Relaxed structures: AgInCl4

In AgInCl4, every Ag atom was replaced by Na, Cu or Au. Each began in the structure of AgInCl4, and the atoms and the lattice relaxed within its symmetry.

AgInCl4 (C2/m), relaxed in PBE+D3 (CP2K):
{"group": "C2/m", "cell": {"a": 11.827, "b": 3.842, "c": 6.871, "beta": 102.22}, "sites": [["Ag", "2d", 0, 0.5, 0.5], ["Cl", "4i", 0.1213, 0, 0.3437], ["Cl", "4i", 0.1264, 0.5, 0.8982], ["In", "2a", 0, 0, 0]]}

NaInCl4 (C2/m), relaxed in PBE+D3 (CP2K):
{"group": "C2/m", "cell": {"a": 11.752, "b": 3.902, "c": 7.0, "beta": 103.59}, "sites": [["Cl", "4i", 0.1237, 0, 0.3394], ["Cl", "4i", 0.1255, 0.5, 0.9022], ["In", "2a", 0, 0, 0], ["Na", "2d", 0, 0.5, 0.5]]}

CuInCl4 (C2/m), unstable to distortion according to a learned potential, relaxed in PBE+D3 (CP2K):
{"group": "C2/m", "cell": {"a": 11.823, "b": 3.731, "c": 6.479, "beta": 99.39}, "sites": [["Cl", "4i", 0.1114, 0, 0.3647], ["Cl", "4i", 0.1273, 0.5, 0.8762], ["Cu", "2d", 0, 0.5, 0.5], ["In", "2a", 0, 0, 0]]}

AuInCl4 (C2/m), unstable to distortion according to a learned potential, relaxed in PBE+D3 (CP2K):
{"group": "C2/m", "cell": {"a": 11.812, "b": 3.804, "c": 7.155, "beta": 96.38}, "sites": [["Au", "2d", 0, 0.5, 0.5], ["Cl", "4i", 0.1063, 0, 0.3296], ["Cl", "4i", 0.1317, 0.5, 0.907], ["In", "2a", 0, 0, 0]]}

AuInCl4 (C2/m), held on the lattice of AgInCl4, relaxed in PBE+D3(BJ) (VASP):
{"group": "C2/m", "cell": {"a": 11.839, "b": 3.819, "c": 6.815, "beta": 102.23}, "sites": [["Au", "2d", 0, 0.5, 0.5], ["Cl", "4i", 0.1156, 0, 0.3535], ["Cl", "4i", 0.1302, 0.5, 0.9184], ["In", "2a", 0, 0, 0]]}

AuInCl4 (C2/m), held on the lattice of AgInCl4, relaxed in PBE+D3 (CP2K):
{"group": "C2/m", "cell": {"a": 11.826, "b": 3.842, "c": 6.871, "beta": 102.22}, "sites": [["Au", "2d", 0, 0.5, 0.5], ["Cl", "4i", 0.1155, 0, 0.3532], ["Cl", "4i", 0.1307, 0.5, 0.9185], ["In", "2a", 0, 0, 0]]}
